Relaxed structures: Pb7SeTe6

One point defect at a time was put into Pb7SeTe6: Se-on-Te antisite (site 2 of 3); Pb vacancy (site 1 of 4). The perfect cell has 28 atoms. Its lattice was held, and the atoms relaxed.

Pb7SeTe6 (P-1), relaxed in r2SCAN (VASP):
{"group": "P-1", "cell": {"a": 4.585, "b": 10.255, "c": 11.231, "alpha": 111.44, "beta": 90.0, "gamma": 102.92}, "sites": [["Pb", "1d", 0.5, 0, 0], ["Pb", "2i", 0.069, 0.1363, 0.7006], ["Pb", "2i", 0.2128, 0.4258, 0.139], ["Pb", "2i", 0.3611, 0.722, 0.5672], ["Se", "1f", 0.5, 0, 0.5], ["Te", "2i", 0.0707, 0.1415, 0.2157], ["Te", "2i", 0.2185, 0.436, 0.6444], ["Te", "2i", 0.3599, 0.7191, 0.0803]]}

Pb7SeTe6 (P-1), relaxed in PBEsol (VASP):
{"group": "P-1", "cell": {"a": 4.52, "b": 10.112, "c": 11.078, "alpha": 111.45, "beta": 90.0, "gamma": 102.92}, "sites": [["Pb", "1d", 0.5, 0, 0], ["Pb", "2i", 0.0677, 0.1364, 0.6999], ["Pb", "2i", 0.2126, 0.425, 0.1382], ["Pb", "2i", 0.361, 0.7222, 0.567], ["Se", "1f", 0.5, 0, 0.5], ["Te", "2i", 0.0709, 0.1417, 0.2156], ["Te", "2i", 0.2179, 0.4372, 0.6447], ["Te", "2i", 0.3592, 0.7196, 0.0808]]}

Pb7SeTe6 (P-1), relaxed in WC (SIESTA):
{"group": "P-1", "cell": {"a": 4.537, "b": 10.143, "c": 11.121, "alpha": 111.5, "beta": 90.0, "gamma": 102.92}, "sites": [["Pb", "1d", 0.5, 0, 0], ["Pb", "2i", 0.0682, 0.1369, 0.7001], ["Pb", "2i", 0.2128, 0.4246, 0.1379], ["Pb", "2i", 0.3611, 0.7219, 0.5668], ["Se", "1f", 0.5, 0, 0.5], ["Te", "2i", 0.0708, 0.1416, 0.2156], ["Te", "2i", 0.2181, 0.4374, 0.6448], ["Te", "2i", 0.3592, 0.7197, 0.0809]]}

A neutral Se-on-Te antisite (site 2 of 3) in Pb7SeTe6 (P-1), 28-atom cell, relaxed in r2SCAN (VASP):
28
Lattice="0 -9.171 0 9.9958 -2.2927 -0.0014 5.7855 2.2927 10.4104" pbc="T T T"
Te 6.845 -9.161 0.828
Te 6.837 -4.587 0.837
Pb 3.686 -9.092 1.532
Pb 3.688 -4.68 1.546
Te 10.451 -6.877 2.244
Te 10.499 -2.289 2.213
Pb 7.319 -6.89 3.143
Pb 7.385 -2.297 3.141
Se 4.149 -6.877 3.695
Te 4.14 -2.293 3.696
Pb 11.072 -9.172 4.468
Pb 10.927 -4.586 4.505
Se 7.943 -9.165 5.194
Se 7.892 -4.583 5.207
Pb 4.804 -4.645 5.846
Pb 4.802 0.06 5.842
Te 11.641 -6.879 6.695
Te 11.647 -2.28 6.693
Pb 8.416 -6.914 7.329
Pb 8.401 -2.257 7.312
Te 5.267 -2.286 8.075
Te 5.277 -6.881 8.152
Pb 12.115 -4.584 8.96
Pb 12.09 -0.004 8.981
Te 8.931 -4.58 9.576
Te 8.94 -0.004 9.649
Pb 5.773 -4.572 10.386
Pb 5.791 -0.018 10.396

A neutral Se-on-Te antisite (site 2 of 3) in Pb7SeTe6 (P-1), 28-atom cell, relaxed in PBEsol (VASP):
28
Lattice="0 -9.0409 0 9.8567 -2.2602 -0.0032 5.7032 2.2602 10.2671" pbc="T T T"
Te 6.756 -9.035 0.831
Te 6.744 -4.519 0.835
Pb 3.626 -8.964 1.496
Pb 3.611 -4.606 1.507
Te 10.299 -6.781 2.219
Te 10.35 -2.262 2.178
Pb 7.189 -6.781 3.102
Pb 7.273 -2.264 3.097
Se 4.085 -6.783 3.649
Te 4.07 -2.263 3.647
Pb 10.908 -9.047 4.402
Pb 10.774 -4.516 4.438
Se 7.844 -9.036 5.123
Se 7.785 -4.52 5.152
Pb 4.751 0.067 5.746
Pb 4.739 -4.588 5.753
Te 11.489 -6.78 6.61
Te 11.5 -2.251 6.612
Pb 8.304 -6.812 7.214
Pb 8.297 -2.224 7.203
Te 5.203 -6.785 8.05
Te 5.191 -2.257 7.959
Pb 11.955 -4.519 8.841
Pb 11.929 0.002 8.857
Te 8.806 -4.517 9.438
Te 8.816 -0.006 9.529
Pb 5.691 -4.499 10.235
Pb 5.697 -0.026 10.241

A neutral Se-on-Te antisite (site 2 of 3) in Pb7SeTe6 (P-1), 28-atom cell, relaxed in WC (SIESTA):
28
Lattice="0 -9.0741 0 9.8862 -2.2685 -0.0089 5.7144 2.2685 10.2995" pbc="T T T"
Te 6.773 -9.069 0.826
Te 6.76 -4.533 0.829
Pb 3.635 -8.997 1.5
Pb 3.622 -4.625 1.511
Te 10.324 -6.806 2.217
Te 10.374 -2.27 2.173
Pb 7.215 -6.804 3.113
Pb 7.295 -2.273 3.108
Te 4.073 -2.271 3.649
Se 4.094 -6.808 3.655
Pb 10.951 -9.081 4.416
Pb 10.812 -4.531 4.453
Se 7.857 -9.068 5.129
Se 7.799 -4.538 5.163
Pb 4.755 -4.602 5.776
Pb 4.77 0.063 5.767
Te 11.516 -6.803 6.623
Te 11.526 -2.261 6.626
Pb 8.333 -6.841 7.244
Pb 8.325 -2.23 7.233
Te 5.194 -2.265 7.977
Te 5.208 -6.81 8.069
Pb 11.99 -4.535 8.875
Pb 11.965 0.002 8.888
Te 8.821 -4.534 9.456
Te 8.833 -0.006 9.557
Pb 5.705 -4.515 10.27
Pb 5.711 -0.027 10.277

A neutral Pb vacancy (site 1 of 4) in Pb7SeTe6 (P-1), 28-atom cell, relaxed in r2SCAN (VASP):
27
Lattice="0 -9.171 0 9.9958 -2.2927 -0.0014 5.7855 2.2927 10.4104" pbc="T T T"
Pb 9.86 -9.193 0.037
Te 6.813 -9.2 0.798
Te 6.832 -4.561 0.781
Pb 3.686 -4.594 1.483
Te 10.492 -6.873 2.239
Te 10.52 -2.271 2.247
Pb 7.498 -2.279 3.137
Pb 7.377 -6.902 3.191
Te 4.135 -6.868 3.688
Te 4.144 -2.285 3.677
Pb 11.001 -9.192 4.515
Pb 11.062 -4.554 4.472
Se 7.871 -9.107 5.141
Se 7.85 -4.657 5.135
Pb 4.821 -4.57 5.726
Pb 4.84 -0.031 5.849
Te 11.587 -6.863 6.69
Te 11.661 -2.288 6.68
Pb 8.418 -6.843 7.388
Pb 8.442 -2.339 7.497
Te 5.254 -6.888 8.166
Te 5.275 -2.258 8.165
Pb 12.096 0.03 9.014
Pb 12.059 -4.635 9.056
Te 8.925 -0.03 9.546
Te 8.935 -4.579 9.591
Pb 5.818 0.023 10.377

A neutral Pb vacancy (site 1 of 4) in Pb7SeTe6 (P-1), 28-atom cell, relaxed in PBEsol (VASP):
27
Lattice="0 -9.0409 0 9.8567 -2.2602 -0.0032 5.7032 2.2602 10.2671" pbc="T T T"
Pb 9.713 -9.059 0.023
Te 6.69 -9.07 0.832
Te 6.755 -4.506 0.801
Pb 3.619 -4.525 1.437
Te 10.349 -6.777 2.212
Te 10.434 -2.232 2.204
Pb 7.249 -6.811 3.124
Pb 7.401 -2.248 3.086
Te 4.064 -6.792 3.627
Te 4.1 -2.223 3.591
Pb 10.877 -4.488 4.399
Pb 10.812 -9.053 4.459
Se 7.78 -8.998 5.108
Se 7.785 -4.575 5.087
Pb 4.747 -4.492 5.636
Pb 4.768 -0.029 5.762
Te 11.46 -6.766 6.608
Te 11.507 -2.261 6.615
Pb 8.3 -6.747 7.264
Pb 8.313 -2.321 7.37
Te 5.18 -6.775 8.037
Te 5.181 -2.239 8.053
Pb 11.885 -4.563 8.927
Pb 11.927 0.023 8.873
Te 8.81 -0.025 9.419
Te 8.785 -4.536 9.486
Pb 5.732 0.033 10.236

A neutral Pb vacancy (site 1 of 4) in Pb7SeTe6 (P-1), 28-atom cell, relaxed in WC (SIESTA):
27
Lattice="0 -9.0741 0 9.8862 -2.2685 -0.0089 5.7144 2.2685 10.2995" pbc="T T T"
Pb 9.713 -9.088 0.017
Te 6.678 -9.107 0.849
Te 6.78 -4.524 0.813
Pb 3.625 -4.538 1.434
Te 10.38 -6.804 2.207
Te 10.511 -2.235 2.192
Pb 7.271 -6.839 3.128
Pb 7.452 -2.262 3.095
Te 4.071 -6.833 3.617
Te 4.124 -2.206 3.569
Pb 10.908 -4.507 4.406
Pb 10.846 -9.085 4.477
Se 7.813 -9.042 5.141
Se 7.82 -4.58 5.108
Pb 4.747 -4.502 5.629
Pb 4.78 -0.029 5.777
Te 11.498 -6.787 6.629
Te 11.542 -2.276 6.638
Pb 8.319 -6.77 7.286
Pb 8.331 -2.337 7.401
Te 5.184 -6.788 8.044
Te 5.178 -2.256 8.07
Pb 11.952 0.018 8.899
Pb 11.904 -4.576 8.962
Te 8.789 -4.569 9.54
Te 8.83 -0.016 9.455
Pb 5.736 0.037 10.263
